Relaxed structures: Bi2Te2Se

A second layer was laid on a sheet of Bi2Te2Se, in different stackings. The atoms and the in-plane lattice relaxed, and the threefold axis kept the layers from sliding.

A sheet of Bi2Te2Se, two layers, parallel, Te over Te, relaxed in PBE+D3(BJ) (GPAW):
10
Lattice="4.2584 0 0 -2.1292 3.6879 0 0 0 31.2487" pbc="T T F"
Te 2.129 1.229 6.477
Bi 0 2.459 8.261
Se 0 0 10.115
Bi 2.129 1.229 11.966
Te 0 2.459 13.756
Te 0 2.459 17.493
Bi 0 0 19.283
Se 2.129 1.229 21.133
Bi 0 2.459 22.988
Te 0 0 24.771
